Relaxed structures: Ta5NbN6

In Ta5NbN6, one Ta atom in 10 (site 4 of 4) was replaced by Zr or Ru. All runs used one cell of 24 atoms, in which the atoms and the lattice relaxed.

Zr substituting for Ta (site 4 of 4) in Ta5NbN6 (Cm), 1 in 10, relaxed in PBEsol:
24
Lattice="0 -5.8154 0 -5.1996 -2.9077 -0.0002 -0.0003 2.9077 -9.0044" pbc="T T T"
Zr -0.012 -2.908 -7.513
Ta -0.002 0 -7.499
N -1.612 -1.411 -7.233
N -1.612 1.411 -7.233
N -4.172 -4.336 -6.245
N -4.172 -1.479 -6.245
Nb -2.601 -2.908 -5.988
Ta -2.614 0 -5.996
Ta -5.196 -7.268 -4.498
Ta -5.196 -4.363 -4.498
N -2.032 -4.37 -4.487
N -2.032 -1.446 -4.487
Ta -2.59 -5.815 -2.996
Ta -2.598 -2.908 -3.005
N -4.166 -4.367 -2.746
N -4.166 -1.448 -2.746
N -1.583 -4.353 -1.771
N -1.583 -1.462 -1.771
Ta -5.192 -5.815 -1.514
Nb -5.194 -2.908 -1.508
N -4.633 -7.227 -0.029
N -4.633 -4.404 -0.029
Ta -2.602 -4.358 -0.005
Ta -2.602 -1.458 -0.005

Ru substituting for Ta (site 4 of 4) in Ta5NbN6 (Cm), 1 in 10, relaxed in PBEsol:
24
Lattice="0 -5.7852 0 -5.1961 -2.8926 0 0 2.8926 -9.0136" pbc="T T T"
Ta -2.597 -1.429 -8.996
Ta -2.597 1.429 -8.996
Ru -0.409 -2.893 -7.927
Ta -5.177 -2.893 -7.475
N -1.638 -1.346 -7.232
N -1.638 1.346 -7.232
N -4.143 -4.264 -6.201
N -4.143 -1.522 -6.201
Nb -2.551 -2.893 -5.992
Ta -2.68 0 -5.974
N -2.003 -4.353 -4.48
Ta -5.169 -4.336 -4.492
Ta -5.169 -1.45 -4.492
N -2.003 -1.432 -4.48
Ta -2.557 -5.785 -2.971
Ta -2.556 -2.893 -2.99
N -4.133 -4.346 -2.74
N -4.133 -1.439 -2.74
N -1.552 -4.338 -1.75
N -1.552 -1.447 -1.75
Ta -5.18 -5.785 -1.513
Nb -5.129 -2.893 -1.521
N -4.618 -7.205 -0.009
N -4.618 -4.365 -0.009
